Relaxed structures: Tl2Ni3Se4

Shear strain was applied to Tl2Ni3Se4 between [010] and [100]. The strain is the decrease of the right angle between them, in hundredths of a radian. Indices refer to the conventional cell of the ordered crystal (Fmmm). Only the atoms relaxed in the strained cells.

Tl2Ni3Se4 (Fmmm), relaxed in PBEsol (Quantum ESPRESSO) (doubtful: it relaxed to a cell whose proportions differ from the given one's by over 8%):
{"group": "Fmmm", "cell": {"a": 5.914, "b": 10.52, "c": 12.134}, "sites": [["Ni", "4a", 0, 0, 0], ["Ni", "8e", 0.25, 0.25, 0], ["Se", "16m", 0, 0.1638, 0.1263], ["Tl", "8i", 0, 0, 0.3643]]}

Tl2Ni3Se4 (Fmmm), relaxed in r2SCAN (VASP):
{"group": "Fmmm", "cell": {"a": 6.019, "b": 10.563, "c": 12.804}, "sites": [["Ni", "4a", 0, 0, 0], ["Ni", "8e", 0.25, 0.25, 0], ["Se", "16m", 0, 0.1648, 0.1197], ["Tl", "8i", 0, 0, 0.3596]]}

Tl2Ni3Se4 (Fmmm), relaxed in BEEF-vdW (VASP):
{"group": "Fmmm", "cell": {"a": 6.148, "b": 10.705, "c": 13.115}, "sites": [["Ni", "4a", 0, 0, 0], ["Ni", "8e", 0.25, 0.25, 0], ["Se", "16m", 0, 0.1656, 0.1184], ["Tl", "8i", 0, 0, 0.3601]]}

Tl2Ni3Se4 (Fmmm), relaxed in optB88-vdW (SIESTA):
{"group": "Fmmm", "cell": {"a": 6.09, "b": 10.731, "c": 12.713}, "sites": [["Ni", "4a", 0, 0, 0], ["Ni", "8e", 0.25, 0.25, 0], ["Se", "16m", 0, 0.1647, 0.1246], ["Tl", "8i", 0, 0, 0.3624]]}

Tl2Ni3Se4 (Fmmm), +1.2% shear strain between [010] and [100], relaxed in HSE06 (VASP):
{"group": "C2/m", "cell": {"a": 6.055, "b": 13.266, "c": 6.023, "beta": 119.48}, "sites": [["Ni", "2a", 0, 0, 0], ["Ni", "2c", 0, 0, 0.5], ["Ni", "2d", 0, 0.5, 0.5], ["Se", "8j", 0.1672, 0.1154, 0.3314], ["Tl", "4g", 0, 0.3531, 0]]}

Tl2Ni3Se4 (Fmmm), +1.2% shear strain between [010] and [100], relaxed in PBEsol (Quantum ESPRESSO) (doubtful: it relaxed to a cell whose proportions differ from the given one's by over 8%):
{"group": "C2/m", "cell": {"a": 5.914, "b": 12.136, "c": 6.002, "beta": 118.82}, "sites": [["Ni", "2a", 0, 0, 0], ["Ni", "2c", 0, 0, 0.5], ["Ni", "2d", 0, 0.5, 0.5], ["Se", "8j", 0.1652, 0.1263, 0.3277], ["Tl", "4g", 0, 0.3643, 0]]}

Tl2Ni3Se4 (Fmmm), +1.2% shear strain between [010] and [100], relaxed in r2SCAN (VASP):
{"group": "C2/m", "cell": {"a": 6.019, "b": 12.805, "c": 6.047, "beta": 119.16}, "sites": [["Ni", "2a", 0, 0, 0], ["Ni", "2c", 0, 0, 0.5], ["Ni", "2d", 0, 0.5, 0.5], ["Se", "8j", 0.1662, 0.1197, 0.3297], ["Tl", "4g", 0, 0.3596, 0]]}

Tl2Ni3Se4 (Fmmm), +1.2% shear strain between [010] and [100], relaxed in BEEF-vdW (VASP):
{"group": "C2/m", "cell": {"a": 6.148, "b": 13.119, "c": 6.141, "beta": 119.35}, "sites": [["Ni", "2a", 0, 0, 0], ["Ni", "2c", 0, 0, 0.5], ["Ni", "2d", 0, 0.5, 0.5], ["Se", "8j", 0.167, 0.1183, 0.3312], ["Tl", "4g", 0, 0.3601, 0]]}

Tl2Ni3Se4 (Fmmm), +1.2% shear strain between [010] and [100], relaxed in optB88-vdW (SIESTA):
{"group": "C2/m", "cell": {"a": 6.089, "b": 12.712, "c": 6.138, "beta": 119.05}, "sites": [["Ni", "2a", 0, 0, 0], ["Ni", "2c", 0, 0, 0.5], ["Ni", "2d", 0, 0.5, 0.5], ["Se", "8j", 0.166, 0.1246, 0.3293], ["Tl", "4g", 0, 0.3624, 0]]}

Tl2Ni3Se4 (Fmmm), +2.4% shear strain between [010] and [100], relaxed in HSE06 (VASP):
{"group": "C2/m", "cell": {"a": 6.055, "b": 13.266, "c": 5.992, "beta": 118.96}, "sites": [["Ni", "2a", 0, 0, 0], ["Ni", "2c", 0, 0, 0.5], ["Ni", "2d", 0, 0.5, 0.5], ["Se", "8j", 0.1687, 0.1154, 0.3314], ["Tl", "4g", 0, 0.3528, 0]]}

Tl2Ni3Se4 (Fmmm), +2.4% shear strain between [010] and [100], relaxed in PBEsol (Quantum ESPRESSO) (doubtful: it relaxed to a cell whose proportions differ from the given one's by over 8%):
{"group": "C2/m", "cell": {"a": 5.914, "b": 12.136, "c": 5.972, "beta": 118.3}, "sites": [["Ni", "2a", 0, 0, 0], ["Ni", "2c", 0, 0, 0.5], ["Ni", "2d", 0, 0.5, 0.5], ["Se", "8j", 0.1666, 0.1263, 0.3277], ["Tl", "4g", 0, 0.3644, 0]]}

Tl2Ni3Se4 (Fmmm), +2.4% shear strain between [010] and [100], relaxed in r2SCAN (VASP):
{"group": "C2/m", "cell": {"a": 6.02, "b": 12.805, "c": 6.016, "beta": 118.64}, "sites": [["Ni", "2a", 0, 0, 0], ["Ni", "2c", 0, 0, 0.5], ["Ni", "2d", 0, 0.5, 0.5], ["Se", "8j", 0.1676, 0.1197, 0.3297], ["Tl", "4g", 0, 0.3596, 0]]}

Tl2Ni3Se4 (Fmmm), +2.4% shear strain between [010] and [100], relaxed in BEEF-vdW (VASP):
{"group": "C2/m", "cell": {"a": 6.148, "b": 13.119, "c": 6.109, "beta": 118.83}, "sites": [["Ni", "2a", 0, 0, 0], ["Ni", "2c", 0, 0, 0.5], ["Ni", "2d", 0, 0.5, 0.5], ["Se", "8j", 0.1683, 0.1183, 0.3312], ["Tl", "4g", 0, 0.36, 0]]}

Tl2Ni3Se4 (Fmmm), +2.4% shear strain between [010] and [100], relaxed in optB88-vdW (SIESTA):
{"group": "C2/m", "cell": {"a": 6.09, "b": 12.712, "c": 6.106, "beta": 118.53}, "sites": [["Ni", "2a", 0, 0, 0], ["Ni", "2c", 0, 0, 0.5], ["Ni", "2d", 0, 0.5, 0.5], ["Se", "8j", 0.1673, 0.1246, 0.3294], ["Tl", "4g", 0, 0.3623, 0]]}

Tl2Ni3Se4 (Fmmm), +3.6% shear strain between [010] and [100], relaxed in HSE06 (VASP):
{"group": "C2/m", "cell": {"a": 6.056, "b": 13.266, "c": 5.96, "beta": 118.44}, "sites": [["Ni", "2a", 0, 0, 0], ["Ni", "2c", 0, 0, 0.5], ["Ni", "2d", 0, 0.5, 0.5], ["Se", "8j", 0.1702, 0.1154, 0.3314], ["Tl", "4g", 0, 0.3539, 0]]}

Tl2Ni3Se4 (Fmmm), +3.6% shear strain between [010] and [100], relaxed in PBEsol (Quantum ESPRESSO) (doubtful: it relaxed to a cell whose proportions differ from the given one's by over 8%):
{"group": "C2/m", "cell": {"a": 5.915, "b": 12.136, "c": 5.941, "beta": 117.77}, "sites": [["Ni", "2a", 0, 0, 0], ["Ni", "2c", 0, 0, 0.5], ["Ni", "2d", 0, 0.5, 0.5], ["Se", "8j", 0.1679, 0.1263, 0.3277], ["Tl", "4g", 0, 0.3641, 0]]}

Tl2Ni3Se4 (Fmmm), +3.6% shear strain between [010] and [100], relaxed in r2SCAN (VASP):
{"group": "C2/m", "cell": {"a": 6.02, "b": 12.805, "c": 5.985, "beta": 118.11}, "sites": [["Ni", "2a", 0, 0, 0], ["Ni", "2c", 0, 0, 0.5], ["Ni", "2d", 0, 0.5, 0.5], ["Se", "8j", 0.169, 0.1196, 0.3297], ["Tl", "4g", 0, 0.3594, 0]]}

Tl2Ni3Se4 (Fmmm), +3.6% shear strain between [010] and [100], relaxed in BEEF-vdW (VASP):
{"group": "C2/m", "cell": {"a": 6.149, "b": 13.119, "c": 6.077, "beta": 118.31}, "sites": [["Ni", "2a", 0, 0, 0], ["Ni", "2c", 0, 0, 0.5], ["Ni", "2d", 0, 0.5, 0.5], ["Se", "8j", 0.1697, 0.1183, 0.3311], ["Tl", "4g", 0, 0.3598, 0]]}

Tl2Ni3Se4 (Fmmm), +3.6% shear strain between [010] and [100], relaxed in optB88-vdW (SIESTA):
{"group": "C2/m", "cell": {"a": 6.09, "b": 12.712, "c": 6.074, "beta": 118.0}, "sites": [["Ni", "2a", 0, 0, 0], ["Ni", "2c", 0, 0, 0.5], ["Ni", "2d", 0, 0.5, 0.5], ["Se", "8j", 0.1687, 0.1246, 0.3293], ["Tl", "4g", 0, 0.3622, 0]]}
